Relaxed structures: GeSi5N8

Biaxial strain was applied to GeSi5N8 in the (100) plane. Positive strain is tensile. Indices refer to the conventional cell of the ordered crystal (Pm). On the hexagonal axes of the simpler crystal in which Si and Ge aren't told apart, (100) is of the type {10-10}. The atoms and the rest of the lattice relaxed, so that the only stress is the imposed one.

GeSi5N8 (Pm), relaxed in LDA (VASP):
{"group": "Pm", "cell": {"a": 7.64, "b": 2.925, "c": 7.663, "beta": 119.79}, "sites": [["Ge", "1a", 0.2322, 0, 0.8278], ["N", "1a", 0.3344, 0, 0.3056], ["N", "1a", 0.3369, 0, 0.6608], ["N", "1a", 0.6987, 0, 0.0287], ["N", "1a", 0.9599, 0, 0.6594], ["N", "1b", 0.0293, 0.5, 0.3277], ["N", "1b", 0.3027, 0.5, 0.9831], ["N", "1b", 0.6665, 0.5, 0.332], ["N", "1b", 0.6717, 0.5, 0.7009], ["Si", "1a", 0.1734, 0, 0.4044], ["Si", "1a", 0.5962, 0, 0.7677], ["Si", "1b", 0.4097, 0.5, 0.2395], ["Si", "1b", 0.7671, 0.5, 0.1729], ["Si", "1b", 0.8216, 0.5, 0.5894]]}

GeSi5N8 (Pm), -0.75% biaxial strain in the (100) plane, relaxed in LDA (VASP):
{"group": "Pm", "cell": {"a": 7.606, "b": 2.902, "c": 7.66, "beta": 119.46}, "sites": [["Ge", "1a", 0.8285, 0, 0.2313], ["N", "1a", 0.0271, 0, 0.698], ["N", "1a", 0.3082, 0, 0.3368], ["N", "1a", 0.6602, 0, 0.3353], ["N", "1a", 0.6618, 0, 0.9607], ["N", "1b", 0.3257, 0.5, 0.0285], ["N", "1b", 0.3326, 0.5, 0.6679], ["N", "1b", 0.6979, 0.5, 0.6687], ["N", "1b", 0.9849, 0.5, 0.3041], ["Si", "1a", 0.4035, 0, 0.173], ["Si", "1a", 0.7652, 0, 0.5928], ["Si", "1b", 0.1721, 0.5, 0.7678], ["Si", "1b", 0.2421, 0.5, 0.413], ["Si", "1b", 0.5903, 0.5, 0.822]]}

GeSi5N8 (Pm), -1.5% biaxial strain in the (100) plane, relaxed in LDA (VASP):
{"group": "Pm", "cell": {"a": 7.548, "b": 2.88, "c": 7.679, "beta": 119.13}, "sites": [["Ge", "1a", 0.8292, 0, 0.2305], ["N", "1a", 0.0255, 0, 0.6974], ["N", "1a", 0.3107, 0, 0.3392], ["N", "1a", 0.6595, 0, 0.3338], ["N", "1a", 0.6643, 0, 0.9615], ["N", "1b", 0.3236, 0.5, 0.0278], ["N", "1b", 0.3332, 0.5, 0.6694], ["N", "1b", 0.695, 0.5, 0.6658], ["N", "1b", 0.9867, 0.5, 0.3055], ["Si", "1a", 0.4025, 0, 0.1726], ["Si", "1a", 0.7626, 0, 0.5895], ["Si", "1b", 0.1712, 0.5, 0.7685], ["Si", "1b", 0.2446, 0.5, 0.4162], ["Si", "1b", 0.5912, 0.5, 0.8224]]}

GeSi5N8 (Pm), -2.25% biaxial strain in the (100) plane, relaxed in LDA (VASP):
{"group": "Pm", "cell": {"a": 7.491, "b": 2.858, "c": 7.698, "beta": 118.8}, "sites": [["Ge", "1a", 0.83, 0, 0.2296], ["N", "1a", 0.0238, 0, 0.6968], ["N", "1a", 0.3131, 0, 0.3415], ["N", "1a", 0.6588, 0, 0.3321], ["N", "1a", 0.6671, 0, 0.9622], ["N", "1b", 0.3215, 0.5, 0.0271], ["N", "1b", 0.3339, 0.5, 0.671], ["N", "1b", 0.692, 0.5, 0.6628], ["N", "1b", 0.9885, 0.5, 0.3073], ["Si", "1a", 0.4014, 0, 0.1722], ["Si", "1a", 0.7601, 0, 0.586], ["Si", "1b", 0.1703, 0.5, 0.7693], ["Si", "1b", 0.2472, 0.5, 0.4196], ["Si", "1b", 0.5923, 0.5, 0.8227]]}

GeSi5N8 (Pm), -2.25% biaxial strain in the (100) plane, other dimensions held, relaxed in LDA (VASP):
{"group": "Pm", "cell": {"a": 7.491, "b": 2.858, "c": 7.603, "beta": 119.26}, "sites": [["Ge", "1a", 0.831, 0, 0.2327], ["N", "1a", 0.0237, 0, 0.6954], ["N", "1a", 0.3125, 0, 0.339], ["N", "1a", 0.6596, 0, 0.3337], ["N", "1a", 0.664, 0, 0.9634], ["N", "1b", 0.3225, 0.5, 0.026], ["N", "1b", 0.3331, 0.5, 0.6695], ["N", "1b", 0.6944, 0.5, 0.6671], ["N", "1b", 0.9886, 0.5, 0.3061], ["Si", "1a", 0.4024, 0, 0.1707], ["Si", "1a", 0.761, 0, 0.5898], ["Si", "1b", 0.1694, 0.5, 0.7663], ["Si", "1b", 0.2468, 0.5, 0.4162], ["Si", "1b", 0.591, 0.5, 0.8242]]}
